Triclinic TaNb2VO8 from first principles

TaNb2VO8 was derived from TaNb3O8 (C2/m; itself made from NbO2 by substitution) by replacing 33.3% of the Nb by V in an ordered pattern.

How was it computed?
PBE: plane-wave DFT (VASP), gave the structure
CHGNet 0.3.0: machine-learned potential, relaxed for itself
r2SCAN: meta-GGA DFT (VASP), at the PBE geometry

Computing times, on virtual CPUs of a shared server
Method | k-points | One run
PBE (VASP) | 6×6×6 | 3.7 min on 12 CPUs
r2SCAN (VASP) | 6×6×6 | 4.6 min on 16 CPUs
CHGNet 0.3.0 | n/a | under 1 s on 1 CPU
One run is the wall time to compute the 12-atom cell from scratch, at fixed geometry with those k-points, plus any analysis of its bands, orbitals and charges, which differs between methods.

PBE often misses the gap of magnetic compounds like this one. The spins were started parallel, and another order may lie lower.

What does the calculation predict?
Property | Method and value
Formation energy (eV/atom) | PBE gives −2.576
Spin moment per atom (μB) | PBE gives 0.29, r2SCAN gives 0.33
Volume per atom (Å³) | PBE gives 11.71, CHGNet 0.3.0 gives 12.15
Bulk modulus (GPa) | CHGNet 0.3.0 gives 155

It has no band gap in PBE, and the states at the Fermi level are mainly Nb d and V d.

What is known of its stability?
At 0 K, CHGNet 0.3.0 finds it unstable, with imaginary vibration at the zone centre (down to 73i cm⁻¹).

Where are the atoms?
data_TaNb2VO8
_symmetry_space_group_name_H-M 'P-1'
_symmetry_Int_Tables_number 2
_cell_length_a 4.824
_cell_length_b 5.69
_cell_length_c 5.693
_cell_angle_alpha 64.08
_cell_angle_beta 89.39
_cell_angle_gamma 89.48
loop_
_atom_site_label
_atom_site_fract_x
_atom_site_fract_y
_atom_site_fract_z
O1 0.2992 0.3449 0.3572
O2 0.1977 0.3478 0.8536
O3 0.7039 0.1431 0.1557
O4 0.2047 0.8541 0.3453
V1 0.5 0.5 0
Nb1 0.5 0 0.5
Nb2 0 0.5 0.5
Ta1 0 0 0